Relaxed structures: Hf2ZrTiO8

In Hf2ZrTiO8, every Ti atom was replaced by V, Ge or Sn. Each began in the structure of Hf2ZrTiO8, and the atoms and the lattice relaxed within its symmetry.

Hf2ZrTiO8 (C2/m), unstable to distortion according to a learned potential, relaxed in PBEsol (VASP):
{"group": "C2/m", "cell": {"a": 11.698, "b": 3.53, "c": 6.062, "beta": 99.62}, "sites": [["Hf", "4i", 0.248, 0, 0.2459], ["O", "4i", 0.0589, 0.5, 0.698], ["O", "4i", 0.0628, 0, 0.1759], ["O", "4i", 0.185, 0.5, 0.0636], ["O", "4i", 0.1869, 0, 0.5623], ["Ti", "2b", 0, 0.5, 0], ["Zr", "2c", 0, 0, 0.5]]}

Hf2ZrGeO8 (C2/m), unstable to distortion according to a learned potential, relaxed in PBEsol (VASP):
{"group": "C2/m", "cell": {"a": 12.379, "b": 3.459, "c": 5.915, "beta": 98.08}, "sites": [["Ge", "2b", 0, 0.5, 0], ["Hf", "4i", 0.2484, 0, 0.2443], ["O", "4i", 0.0568, 0.5, 0.7157], ["O", "4i", 0.0692, 0, 0.1577], ["O", "4i", 0.1758, 0, 0.5447], ["O", "4i", 0.1986, 0.5, 0.0841], ["Zr", "2c", 0, 0, 0.5]]}
